Relaxed structures: GeC

Films of GeC with (001) faces were cut to different thicknesses. Each has the bulk's composition, and bare surfaces. The in-plane lattice was held at the bulk's, and all atoms relaxed.

The (001) surface of GeC (Fm-3m), 4.3 Å film, relaxed in PBEsol (VASP):
4
Lattice="3.0715 0 0 0 3.0715 0 0 0 15.1721" pbc="T T F"
C 0 0 6.53
Ge 1.536 1.536 6.548
Ge 0 0 8.624
C 1.536 1.536 8.642

The (001) surface of GeC (Fm-3m), 6.5 Å film, relaxed in PBEsol (VASP):
6
Lattice="3.0715 0 0 0 3.0715 0 0 0 17.3441" pbc="T T F"
C 0 0 6.523
Ge 1.536 1.536 6.528
Ge 0 0 8.672
C 1.536 1.536 8.672
C 0 0 10.821
Ge 1.536 1.536 10.816

The (001) surface of GeC (Fm-3m), 8.7 Å film, relaxed in PBEsol (VASP):
8
Lattice="3.0715 0 0 0 3.0715 0 0 0 19.5162" pbc="T T F"
C 0 0 6.549
Ge 1.536 1.536 6.554
Ge 0 0 8.663
C 1.536 1.536 8.673
C 0 0 10.844
Ge 1.536 1.536 10.853
Ge 0 0 12.962
C 1.536 1.536 12.967

The (001) surface of GeC (Fm-3m), 10.9 Å film, relaxed in PBEsol (VASP):
10
Lattice="3.0715 0 0 0 3.0715 0 0 0 21.6882" pbc="T T F"
C 0 0 6.566
Ge 1.536 1.536 6.553
Ge 0 0 8.69
C 1.536 1.536 8.717
C 0 0 10.844
Ge 1.536 1.536 10.844
Ge 0 0 12.998
C 1.536 1.536 12.971
C 0 0 15.122
Ge 1.536 1.536 15.135
